Relaxed structures: OsP4

Films of OsP4 with (010) faces were cut to different thicknesses. Each has the bulk's composition, and bare surfaces. The in-plane lattice was held at the bulk's, and all atoms relaxed.

OsP4 (P21/c), relaxed in HSE06:
{"group": "P2_1/c", "cell": {"a": 4.68, "b": 4.668, "c": 7.104, "beta": 99.45}, "sites": [["Os", "2a", 0, 0, 0], ["P", "4e", 0.2157, 0.6912, 0.2485], ["P", "4e", 0.3788, 0.1506, 0.5891]]}

The (010) surface of OsP4 (P21/c), 4.7 Å film, relaxed in HSE06:
10
Lattice="7.1036 0.0062 0 -0.7726 4.6157 0 0 0 17.1138" pbc="T T F"
P 4.357 3.511 6.472
P 0.953 2.478 6.896
Os 2.57 4.147 7.594
P 6.032 2.793 7.772
P 1.529 0.934 8.418
P 5.081 0.937 8.695
P 2.481 2.789 9.342
Os 6.122 4.151 9.52
P 4.505 2.481 10.218
P 0.805 3.508 10.642

The (010) surface of OsP4 (P21/c), 4.7 Å film, relaxed in PBEsol:
10
Lattice="7.0964 0 0 -0.7758 4.6124 0 0 0 17.1138" pbc="T T F"
P 4.328 3.483 6.469
P 0.983 2.491 6.905
Os 2.56 4.154 7.624
P 6.027 2.788 7.746
P 1.516 0.921 8.419
P 5.064 0.921 8.694
P 2.479 2.788 9.367
Os 6.108 4.154 9.49
P 4.532 2.491 10.209
P 0.779 3.483 10.645

The (010) surface of OsP4 (P21/c), 4.7 Å film, relaxed in r2SCAN:
10
Lattice="7.1225 -0.0076 0 -0.7836 4.6425 0 0 0 17.1138" pbc="T T F"
P 4.34 3.499 6.464
P 0.963 2.493 6.884
Os 2.572 4.168 7.613
P 6.047 2.805 7.749
P 1.533 0.944 8.407
P 5.094 0.94 8.706
P 2.485 2.809 9.365
Os 6.134 4.164 9.501
P 4.524 2.489 10.23
P 0.779 3.502 10.65

The (010) surface of OsP4 (P21/c), 9.3 Å film, relaxed in HSE06:
20
Lattice="7.1036 0.0062 0 -0.7726 4.6157 0 0 0 21.7828" pbc="T T F"
P 4.444 3.462 6.515
P 0.854 2.658 6.881
Os 2.651 4.172 7.541
P 6.023 3.006 8.017
P 1.519 0.969 8.225
P 5.156 0.949 8.707
P 2.427 2.669 9.149
Os 6.282 4.595 9.712
P 3.938 1.675 10.395
P 1.141 3.574 10.643
P 4.693 3.577 11.14
P 0.386 1.672 11.388
Os 2.731 4.592 12.071
P 5.979 2.672 12.634
P 1.604 0.946 13.075
P 5.071 0.972 13.558
P 2.471 3.003 13.766
Os 6.203 4.175 14.242
P 4.405 2.661 14.902
P 0.892 3.459 15.268

The (010) surface of OsP4 (P21/c), 9.3 Å film, relaxed in PBEsol:
20
Lattice="7.0964 0 0 -0.7758 4.6124 0 0 0 21.7828" pbc="T T F"
P 4.297 2.989 6.674
P 0.899 2.72 6.85
Os 2.67 4.231 7.575
P 6.07 3.04 8.031
P 1.529 1.001 8.212
P 5.149 0.98 8.692
P 2.411 2.72 9.163
Os 7.062 0.028 9.703
P 3.937 1.71 10.405
P 1.13 3.643 10.658
P 4.678 3.643 11.125
P 0.388 1.71 11.378
Os 3.514 0.028 12.08
P 5.959 2.72 12.62
P 1.601 0.98 13.091
P 5.077 1.002 13.571
P 2.522 3.04 13.752
Os 6.218 4.231 14.207
P 4.447 2.72 14.933
P 0.749 2.989 15.109

The (010) surface of OsP4 (P21/c), 9.3 Å film, relaxed in r2SCAN:
20
Lattice="7.1225 -0.0076 0 -0.7836 4.6425 0 0 0 21.7828" pbc="T T F"
P 4.443 3.473 6.485
P 0.855 2.677 6.868
Os 2.652 4.189 7.535
P 6.03 3.021 7.993
P 1.525 0.972 8.208
P 5.167 0.94 8.705
P 2.43 2.68 9.137
Os 6.29 4.604 9.702
P 3.943 1.673 10.396
P 1.137 3.586 10.639
P 4.698 3.582 11.143
P 0.381 1.676 11.387
Os 2.729 4.608 12.08
P 5.992 2.676 12.646
P 1.606 0.944 13.078
P 5.086 0.968 13.575
P 2.469 3.024 13.79
Os 6.213 4.185 14.248
P 4.417 2.674 14.915
P 0.882 3.477 15.297

The (010) surface of OsP4 (P21/c), 14.0 Å film, relaxed in HSE06:
30
Lattice="7.1036 0.0062 0 -0.7726 4.6157 0 0 0 26.4519" pbc="T T F"
P 4.434 3.432 6.531
P 0.865 2.678 6.889
Os 2.659 4.187 7.562
P 6.033 3.029 8.022
P 1.523 0.993 8.227
P 5.151 0.966 8.704
P 2.435 2.679 9.172
Os 7.044 0.018 9.704
P 3.967 1.682 10.419
P 1.126 3.602 10.634
P 4.743 3.59 11.158
P 0.303 1.736 11.384
Os 2.787 4.572 12.045
P 5.982 2.847 12.778
P 1.596 0.964 12.947
P 5.148 0.967 13.505
P 2.43 2.844 13.674
Os -0.765 4.568 14.407
P 3.855 1.739 15.068
P 1.191 3.587 15.294
P 4.678 3.605 15.818
P 0.416 1.679 16.033
Os 3.492 0.015 16.748
P 5.987 2.682 17.28
P 1.599 0.963 17.748
P 5.075 0.996 18.225
P 2.481 3.026 18.43
Os 6.211 4.19 18.89
P 4.416 2.681 19.563
P 0.882 3.429 19.921

The (010) surface of OsP4 (P21/c), 14.0 Å film, relaxed in PBEsol:
30
Lattice="7.0964 0 0 -0.7758 4.6124 0 0 0 26.4519" pbc="T T F"
P 4.307 3.019 6.668
P 0.907 2.719 6.863
Os 2.669 4.222 7.591
P 6.072 3.042 8.034
P 1.53 1.001 8.213
P 5.144 0.975 8.688
P 2.421 2.707 9.181
Os 7.046 0.043 9.694
P 3.969 1.696 10.428
P 1.107 3.643 10.642
P 4.742 3.623 11.156
P 0.292 1.754 11.371
Os 2.784 4.592 12.043
P 5.981 2.878 12.792
P 1.594 0.985 12.945
P 5.142 0.985 13.507
P 2.433 2.878 13.66
Os -0.765 4.592 14.408
P 3.84 1.754 15.081
P 1.194 3.623 15.295
P 4.655 3.643 15.81
P 0.421 1.696 16.024
Os 3.498 0.043 16.757
P 5.969 2.707 17.271
P 1.595 0.975 17.764
P 5.079 1.001 18.239
P 2.524 3.042 18.418
Os 6.217 4.222 18.861
P 4.455 2.719 19.589
P 0.758 3.019 19.784

The (010) surface of OsP4 (P21/c), 14.0 Å film, relaxed in r2SCAN:
30
Lattice="7.1225 -0.0076 0 -0.7836 4.6425 0 0 0 26.4519" pbc="T T F"
P 4.432 3.444 6.486
P 0.868 2.699 6.859
Os 2.661 4.206 7.541
P 6.04 3.042 7.983
P 1.529 0.996 8.195
P 5.163 0.958 8.688
P 2.437 2.691 9.144
Os 7.063 0 9.68
P 3.972 1.682 10.407
P 1.12 3.614 10.615
P 4.75 3.598 11.151
P 0.3 1.74 11.368
Os 2.785 4.588 12.039
P 5.993 2.852 12.78
P 1.597 0.967 12.94
P 5.158 0.963 13.512
P 2.432 2.856 13.671
Os 6.346 4.584 14.413
P 3.861 1.736 15.084
P 1.188 3.602 15.301
P 4.682 3.611 15.836
P 0.411 1.686 16.045
Os 3.502 0.004 16.772
P 5.998 2.688 17.308
P 1.602 0.962 17.764
P 5.091 0.993 18.257
P 2.479 3.046 18.469
Os 6.222 4.202 18.911
P 4.429 2.696 19.593
P 0.871 3.447 19.966

The (010) surface of OsP4 (P21/c), 18.7 Å film, relaxed in HSE06:
40
Lattice="7.1036 0.0062 0 -0.7726 4.6157 0 0 0 31.121" pbc="T T F"
P 4.43 3.438 6.529
P 0.865 2.687 6.888
Os 2.662 4.197 7.561
P 6.032 3.036 8.021
P 1.524 1.002 8.226
P 5.154 0.974 8.705
P 2.436 2.689 9.17
Os 7.046 0.025 9.704
P 3.967 1.689 10.42
P 1.128 3.61 10.634
P 4.744 3.598 11.158
P 0.307 1.745 11.382
Os 2.79 4.579 12.048
P 5.985 2.856 12.778
P 1.599 0.976 12.946
P 5.146 0.973 13.499
P 2.436 2.844 13.69
Os 6.326 4.598 14.396
P 3.888 1.728 15.093
P 1.177 3.598 15.286
P 4.729 3.601 15.835
P 0.336 1.725 16.028
Os 2.774 4.595 16.725
P 5.988 2.847 17.431
P 1.594 0.97 17.622
P 5.151 0.979 18.175
P 2.433 2.853 18.343
Os -0.762 4.576 19.073
P 3.859 1.748 19.739
P 1.192 3.594 19.963
P 4.68 3.613 20.487
P 0.416 1.686 20.701
Os 3.494 0.022 21.417
P 5.988 2.692 21.951
P 1.602 0.971 22.416
P 5.076 1.005 22.895
P 2.48 3.032 23.1
Os 6.213 4.201 23.56
P 4.417 2.69 24.233
P 0.878 3.435 24.592

The (010) surface of OsP4 (P21/c), 18.7 Å film, relaxed in PBEsol:
40
Lattice="7.0964 0 0 -0.7758 4.6124 0 0 0 31.121" pbc="T T F"
P 4.306 3.013 6.671
P 0.908 2.719 6.863
Os 2.671 4.222 7.592
P 6.074 3.041 8.035
P 1.532 1.001 8.214
P 5.144 0.975 8.689
P 2.422 2.707 9.181
Os 7.048 0.044 9.695
P 3.969 1.695 10.43
P 1.109 3.644 10.642
P 4.742 3.623 11.157
P 0.295 1.756 11.37
Os 2.786 4.591 12.047
P 5.982 2.881 12.792
P 1.598 0.99 12.943
P 5.139 0.984 13.501
P 2.437 2.872 13.677
Os 7.091 0.002 14.397
P 3.878 1.739 15.107
P 1.173 3.626 15.283
P 4.721 3.626 15.838
P 0.329 1.739 16.014
Os 3.543 0.002 16.724
P 5.985 2.872 17.444
P 1.591 0.984 17.62
P 5.146 0.99 18.178
P 2.434 2.881 18.329
Os -0.763 4.591 19.074
P 3.843 1.756 19.751
P 1.194 3.623 19.964
P 4.657 3.644 20.479
P 0.421 1.695 20.691
Os 3.5 0.044 21.426
P 5.97 2.707 21.94
P 1.596 0.975 22.432
P 5.08 1.001 22.907
P 2.526 3.041 23.086
Os 6.219 4.222 23.529
P 4.456 2.719 24.258
P 0.758 3.013 24.45

The (010) surface of OsP4 (P21/c), 18.7 Å film, relaxed in r2SCAN:
40
Lattice="7.1225 -0.0076 0 -0.7836 4.6425 0 0 0 31.121" pbc="T T F"
P 4.433 3.459 6.471
P 0.869 2.708 6.846
Os 2.663 4.216 7.527
P 6.039 3.049 7.97
P 1.531 1.005 8.183
P 5.166 0.966 8.676
P 2.438 2.701 9.131
Os 7.065 0.008 9.668
P 3.972 1.689 10.395
P 1.123 3.623 10.603
P 4.75 3.605 11.138
P 0.304 1.749 11.354
Os 2.787 4.595 12.029
P 5.995 2.861 12.766
P 1.6 0.978 12.926
P 5.157 0.969 13.493
P 2.435 2.857 13.674
Os 6.333 4.609 14.39
P 3.895 1.726 15.096
P 1.172 3.611 15.279
P 4.734 3.608 15.842
P 0.334 1.729 16.025
Os 2.772 4.613 16.731
P 5.997 2.853 17.447
P 1.596 0.973 17.628
P 5.162 0.975 18.195
P 2.434 2.865 18.355
Os -0.774 4.599 19.092
P 3.865 1.745 19.767
P 1.189 3.609 19.983
P 4.684 3.619 20.518
P 0.411 1.693 20.726
Os 3.504 0.012 21.453
P 5.999 2.697 21.99
P 1.604 0.97 22.445
P 5.092 1.001 22.938
P 2.478 3.053 23.151
Os 6.224 4.212 23.594
P 4.43 2.704 24.275
P 0.872 3.463 24.65
